Relaxed structures: LaCu4P3

One point defect at a time was put into LaCu4P3: Cu vacancy; P-on-Cu antisite; O interstitial. The perfect cell has 32 atoms. Its lattice was held, and the atoms relaxed.

LaCu4P3 (P4/mmm), relaxed in r2SCAN:
{"group": "P4/mmm", "cell": {"a": 3.877, "c": 8.399}, "sites": [["Cu", "4i", 0, 0.5, 0.3377], ["La", "1a", 0, 0, 0], ["P", "1b", 0, 0, 0.5], ["P", "2h", 0.5, 0.5, 0.1832]]}

LaCu4P3 (P4/mmm), relaxed in PBEsol:
{"group": "P4/mmm", "cell": {"a": 3.869, "c": 8.134}, "sites": [["Cu", "4i", 0, 0.5, 0.3343], ["La", "1a", 0, 0, 0], ["P", "1b", 0, 0, 0.5], ["P", "2h", 0.5, 0.5, 0.1751]]}

A neutral Cu vacancy in LaCu4P3 (P4/mmm), 32-atom cell, relaxed in r2SCAN:
{"group": "Imm2", "cell": {"a": 7.753, "b": 7.753, "c": 16.798}, "sites": [["Cu", "2a", 0, 0, 0.0823], ["Cu", "2a", 0, 0, 0.5795], ["Cu", "2a", 0, 0, 0.9189], ["Cu", "2b", 0, 0.5, 0.0784], ["Cu", "2b", 0, 0.5, 0.4161], ["Cu", "2b", 0, 0.5, 0.5832], ["Cu", "2b", 0, 0.5, 0.9193], ["Cu", "8e", 0.246, 0.2479, 0.4188], ["Cu", "8e", 0.2493, 0.2491, 0.5809], ["La", "4c", 0.2485, 0, 0.2543], ["La", "4c", 0.2485, 0.5, 0.2501], ["P", "4c", 0.2472, 0, 0.4983], ["P", "4c", 0.2491, 0.5, 0.4997], ["P", "4d", 0, 0.2458, 0.3412], ["P", "4d", 0, 0.2486, 0.6586], ["P", "4d", 0, 0.2495, 0.8422], ["P", "4d", 0, 0.2515, 0.1586]]}

A neutral Cu vacancy in LaCu4P3 (P4/mmm), 32-atom cell, relaxed in PBEsol:
{"group": "Imm2", "cell": {"a": 7.738, "b": 7.738, "c": 16.268}, "sites": [["Cu", "2a", 0, 0, 0.0843], ["Cu", "2a", 0, 0, 0.5811], ["Cu", "2a", 0, 0, 0.9178], ["Cu", "2b", 0, 0.5, 0.08], ["Cu", "2b", 0, 0.5, 0.4146], ["Cu", "2b", 0, 0.5, 0.5839], ["Cu", "2b", 0, 0.5, 0.9178], ["Cu", "8e", 0.2469, 0.249, 0.4172], ["Cu", "8e", 0.2499, 0.2515, 0.0824], ["La", "4c", 0.2494, 0, 0.253], ["La", "4c", 0.2499, 0.5, 0.25], ["P", "4c", 0.2455, 0, 0.4977], ["P", "4c", 0.2495, 0.5, 0.5], ["P", "4d", 0, 0.2443, 0.3378], ["P", "4d", 0, 0.249, 0.6617], ["P", "4d", 0, 0.2492, 0.8387], ["P", "4d", 0, 0.2518, 0.1635]]}

A neutral P-on-Cu antisite in LaCu4P3 (P4/mmm), 32-atom cell, relaxed in r2SCAN:
32
Lattice="0 7.7534 0 -7.7534 0 0 3.8767 3.8767 8.3991" pbc="T T T"
P -5.791 5.815 1.441
P -1.963 5.815 1.441
P -6.016 1.938 1.682
P -1.737 1.938 1.682
Cu 0 5.815 2.711
Cu -3.877 1.938 2.806
Cu -5.738 3.982 2.819
Cu -2.015 3.982 2.819
Cu -3.877 5.815 2.824
Cu -5.738 7.648 2.819
Cu -2.015 7.648 2.819
P 0 1.938 3.104
P -3.877 3.902 4.216
P 0 3.964 4.201
P -3.877 7.728 4.216
P 0 7.666 4.201
Cu -1.914 3.896 5.542
Cu 1.914 3.896 5.542
Cu -1.914 7.734 5.542
Cu 1.914 7.734 5.542
Cu -3.877 9.692 5.478
Cu -3.877 5.815 5.576
Cu 0 9.692 5.64
Cu 0 5.815 5.677
P -1.965 9.692 6.834
P 1.965 9.692 6.834
P -1.93 5.815 6.928
P 1.93 5.815 6.928
La -3.877 3.878 8.292
La -3.877 7.752 8.292
La 0 7.789 8.368
La 0 11.594 8.368

A neutral P-on-Cu antisite in LaCu4P3 (P4/mmm), 32-atom cell, relaxed in PBEsol:
32
Lattice="0 7.7376 0 -7.7376 0 0 3.8688 3.8688 8.1338" pbc="T T T"
P -5.783 5.803 1.345
P -1.955 5.803 1.345
P -5.979 1.934 1.546
P -1.758 1.934 1.546
Cu 0 5.803 2.602
Cu -3.869 1.934 2.681
Cu -5.752 3.955 2.711
Cu -1.986 3.955 2.711
Cu -3.869 5.803 2.71
Cu -5.752 7.652 2.711
Cu -1.986 7.652 2.711
P 0 1.934 3.009
P -3.869 3.887 4.072
P 0 3.991 4.082
P 0 7.615 4.082
P -3.869 7.72 4.072
Cu -3.869 9.672 5.339
Cu -1.921 3.883 5.39
Cu 1.921 3.883 5.39
Cu -3.869 5.803 5.412
Cu -1.921 7.723 5.39
Cu 1.921 7.723 5.39
Cu 0 5.803 5.521
Cu 0 9.672 5.464
P -1.932 5.803 6.746
P 1.932 5.803 6.746
P -1.954 9.672 6.674
P 1.954 9.672 6.674
La -3.869 3.875 8.048
La -3.869 7.732 8.048
La 0 7.757 8.118
La 0 11.587 8.118

A neutral O interstitial in LaCu4P3 (P4/mmm), 32-atom cell, relaxed in r2SCAN:
33
Lattice="0 7.7534 0 -7.7534 0 0 3.8767 3.8767 8.3991" pbc="T T T"
O 0.524 1.936 1.17
P -5.597 1.936 1.478
P -5.777 5.813 1.541
P -1.926 5.813 1.53
P -2.297 1.936 1.643
Cu -5.704 3.907 2.838
Cu -1.951 3.918 2.815
Cu 0.03 5.813 2.789
Cu -5.704 7.719 2.838
Cu -1.951 7.707 2.815
Cu -3.857 5.813 2.853
Cu -4.034 1.936 3.128
Cu -0.504 1.936 3.121
P 0.068 3.888 4.146
P 0.068 7.738 4.146
P -3.833 3.918 4.286
P -3.833 7.708 4.286
Cu -1.862 3.882 5.548
Cu -1.862 7.744 5.548
Cu 1.941 3.893 5.568
Cu -3.854 5.813 5.611
Cu 0.021 5.813 5.568
Cu 1.941 7.732 5.568
Cu -3.842 9.69 5.621
Cu 0.037 9.69 5.57
P 1.95 9.69 6.827
P -1.897 5.813 6.865
P 1.968 5.813 6.897
P -1.903 9.69 6.863
La -3.873 3.862 8.328
La -3.873 7.764 8.328
La 0.026 7.76 8.384
La 0.026 11.619 8.384

A neutral O interstitial in LaCu4P3 (P4/mmm), 32-atom cell, relaxed in PBEsol:
33
Lattice="0 7.7376 0 -7.7376 0 0 3.8688 3.8688 8.1338" pbc="T T T"
O 0.496 1.932 1.163
P -5.597 1.932 1.382
P -5.778 5.801 1.408
P -1.928 5.801 1.41
P -2.276 1.932 1.528
Cu -5.684 3.909 2.724
Cu -1.944 3.92 2.703
Cu -3.854 5.801 2.721
Cu 0.02 5.801 2.675
Cu -5.684 7.693 2.724
Cu -1.944 7.682 2.703
Cu -4.026 1.932 2.986
Cu -0.533 1.932 3.038
P 0.082 3.885 4.013
P 0.082 7.717 4.013
P -3.815 3.913 4.147
P -3.815 7.689 4.147
Cu -1.852 3.868 5.391
Cu 1.949 3.884 5.414
Cu 0.015 5.801 5.413
Cu -1.852 7.734 5.391
Cu 1.949 7.718 5.414
Cu 0.042 9.67 5.434
Cu -3.849 5.801 5.466
Cu -3.828 9.67 5.463
P -1.892 5.801 6.708
P 1.955 5.801 6.73
P -1.899 9.67 6.715
P 1.955 9.67 6.676
La -3.873 3.855 8.08
La 0.021 3.86 8.107
La -3.873 7.747 8.08
La 0.021 7.742 8.107
